Relaxed structures: CdSiP2

In CdSiP2, every P atom was replaced by N or Sb. Each began in the structure of CdSiP2, and the atoms and the lattice relaxed within its symmetry.

CdSiP2 (I-42d), relaxed in WC (GPAW):
{"group": "I-42d", "cell": {"a": 5.645, "c": 10.514}, "sites": [["Cd", "4a", 0, 0, 0], ["P", "8d", 0.2078, 0.75, 0.625], ["Si", "4b", 0, 0, 0.5]]}

CdSiP2 (I-42d), relaxed in TPSS (VASP):
{"group": "I-42d", "cell": {"a": 5.734, "c": 10.476}, "sites": [["Cd", "4a", 0, 0, 0], ["P", "8d", 0.2017, 0.75, 0.625], ["Si", "4b", 0, 0, 0.5]]}

CdSiN2 (I-42d), relaxed in r2SCAN (our DFT code):
{"group": "I-42d", "cell": {"a": 4.801, "c": 8.164}, "sites": [["Cd", "4a", 0, 0, 0], ["N", "8d", 0.1571, 0.75, 0.625], ["Si", "4b", 0, 0, 0.5]]}

CdSiN2 (I-42d), relaxed in WC (GPAW):
{"group": "I-42d", "cell": {"a": 4.77, "c": 8.264}, "sites": [["Cd", "4a", 0, 0, 0], ["N", "8d", 0.1618, 0.75, 0.625], ["Si", "4b", 0, 0, 0.5]]}

CdSiN2 (I-42d), relaxed in TPSS (VASP):
{"group": "I-42d", "cell": {"a": 4.84, "c": 8.166}, "sites": [["Cd", "4a", 0, 0, 0], ["N", "8d", 0.1549, 0.75, 0.625], ["Si", "4b", 0, 0, 0.5]]}

CdSiSb2 (I-42d), relaxed in r2SCAN (our DFT code):
{"group": "I-42d", "cell": {"a": 6.347, "c": 12.051}, "sites": [["Cd", "4a", 0, 0, 0], ["Sb", "8d", 0.2206, 0.75, 0.625], ["Si", "4b", 0, 0, 0.5]]}

CdSiSb2 (I-42d), relaxed in WC (GPAW):
{"group": "I-42d", "cell": {"a": 6.283, "c": 12.01}, "sites": [["Cd", "4a", 0, 0, 0], ["Sb", "8d", 0.2237, 0.75, 0.625], ["Si", "4b", 0, 0, 0.5]]}

CdSiSb2 (I-42d), relaxed in TPSS (VASP):
{"group": "I-42d", "cell": {"a": 6.382, "c": 12.114}, "sites": [["Cd", "4a", 0, 0, 0], ["Sb", "8d", 0.221, 0.75, 0.625], ["Si", "4b", 0, 0, 0.5]]}
